Relaxed structures: AuAl2

In AuAl2, one Al atom in 32 was replaced by Rh or Ta. All runs used one cell of 48 atoms, in which the atoms and the lattice relaxed.

Rh substituting for Al in AuAl2 (Fm-3m), 1 in 32, relaxed in r2SCAN:
{"group": "I-43m", "cell": {"a": 12.015}, "sites": [["Al", "6b", 0, 0, 0.5], ["Al", "8c", 0.2464, 0.2464, 0.7536], ["Al", "12d", 0, 0.25, 0.5], ["Al", "12e", 0, 0, 0.238], ["Al", "24g", 0.0002, 0.253, 0.253], ["Au", "8c", 0.1316, 0.1316, 0.1316], ["Au", "24g", 0.1229, 0.1229, 0.627], ["Rh", "2a", 0, 0, 0]]}

Rh substituting for Al in AuAl2 (Fm-3m), 1 in 32, relaxed in PBEsol:
{"group": "I-43m", "cell": {"a": 11.999}, "sites": [["Al", "6b", 0, 0, 0.5], ["Al", "8c", 0.2453, 0.2453, 0.7547], ["Al", "12d", 0, 0.25, 0.5], ["Al", "12e", 0, 0, 0.2341], ["Al", "24g", 0.0009, 0.2536, 0.2536], ["Au", "8c", 0.1329, 0.1329, 0.1329], ["Au", "24g", 0.1221, 0.1221, 0.6277], ["Rh", "2a", 0, 0, 0]]}

Ta substituting for Al in AuAl2 (Fm-3m), 1 in 32, relaxed in r2SCAN:
{"group": "I-43m", "cell": {"a": 12.042}, "sites": [["Al", "6b", 0, 0, 0.5], ["Al", "8c", 0.248, 0.248, 0.752], ["Al", "12d", 0, 0.25, 0.5], ["Al", "12e", 0, 0, 0.2506], ["Al", "24g", 0.0002, 0.2514, 0.2514], ["Au", "8c", 0.1269, 0.1269, 0.1269], ["Au", "24g", 0.1241, 0.1241, 0.6251], ["Ta", "2a", 0, 0, 0]]}

Ta substituting for Al in AuAl2 (Fm-3m), 1 in 32, relaxed in PBEsol:
{"group": "I-43m", "cell": {"a": 12.028}, "sites": [["Al", "6b", 0, 0, 0.5], ["Al", "8c", 0.248, 0.248, 0.752], ["Al", "12d", 0, 0.25, 0.5], ["Al", "12e", 0, 0, 0.2501], ["Al", "24g", 0.0002, 0.2514, 0.2514], ["Au", "8c", 0.1268, 0.1268, 0.1268], ["Au", "24g", 0.1241, 0.1241, 0.625], ["Ta", "2a", 0, 0, 0]]}

Ta substituting for Al in AuAl2 (Fm-3m), 1 in 32, relaxed in HSE06:
{"group": "I-43m", "cell": {"a": 12.052}, "sites": [["Al", "6b", 0, 0, 0.5], ["Al", "8c", 0.2478, 0.2478, 0.7522], ["Al", "12d", 0, 0.25, 0.5], ["Al", "12e", 0, 0, 0.2499], ["Al", "24g", 0, 0.2516, 0.2516], ["Au", "8c", 0.127, 0.127, 0.127], ["Au", "24g", 0.1239, 0.1239, 0.6251], ["Ta", "2a", 0, 0, 0]]}
